In3Ga2N5 (Imm2)

This crystal was built from In3Ga2P5 (Imm2; itself made from InP by substitution) by replacing P by N.

The geometry is from r2SCAN (our DFT code, 500 eV cutoff) under symmetry constraints. Single-point runs followed with the hybrid HSE06 (our DFT code).

Computing times, on virtual CPUs of a shared AMD EPYC server
Method | k-points | One run
r2SCAN (our DFT code) | 7×7×7 | 1.9 min on 1 CPU
HSE06 (our DFT code) | 4×4×4 | 97 s on 1 CPU
r2SCANh (our DFT code) | 4×4×4 | 68 s on 2 CPUs
One run is the wall time to compute the 10-atom cell from scratch, at fixed geometry with those k-points, plus any analysis of its bands, orbitals and charges, which differs between methods.

For the thermal conductivity, force constants were fitted to randomly displaced supercells, with k-meshes of their own, for the phonons' Boltzmann equation with three-phonon, four-phonon and isotope scattering. The crystal is perfect, ordered and at its 0 K volume, and conduction and scattering by electrons are left out. With r2SCAN or PBEsol, half of about 90 measured crystals came within a fifth and nine in ten within a factor of 2, not counting the softest and most anharmonic, for which no value is given. A random alloy can conduct several times less than an ordered one, and tens of times less if its masses differ widely. A learned potential lacks long-range dipole forces, and is typically 10 to 25% from DFT.

The crystal is orthorhombic (Imm2). Its primitive cell in fractional coordinates:
a, b, c = 3.374, 4.824, 8.962 Å; α, β, γ = 74.39°, 100.85°, 90°
N 0.8083 0.421 0.6166
N 0.1917 0.0376 0.3834
N 0.5994 0.6824 0.1988
N 0 0.2229 0
N 0.4006 0.8813 0.8012
Ga 0.0971 0.9039 0.1942
Ga 0.9029 0.0981 0.8058
In 0.5 0.5001 0
In 0.3014 0.7 0.6027
In 0.6986 0.3027 0.3973

Method | Band gap (eV) | Formation energy (eV/atom) | Volume per atom (Å³) | Mean lattice thermal conductivity at 300 K (W/(m K))
r2SCAN | 0.45 | −0.272 | 13.78 | 59.1
HSE06 | 1.17 | n/a | n/a | n/a

In r2SCAN the gap is direct; the valence edge is mainly N p; the conduction edge is mainly In s and N s. PBEsol in our DFT code disagrees on the band gap, giving 0.12 eV. Local-orbital LDA in the program CP2K disagrees on the band gap, giving 0.13 eV. The tight-binding model GFN1-xTB has no result, as it failed a test of convergence.

At 0 K, r2SCAN finds no imaginary vibration at the zone centre.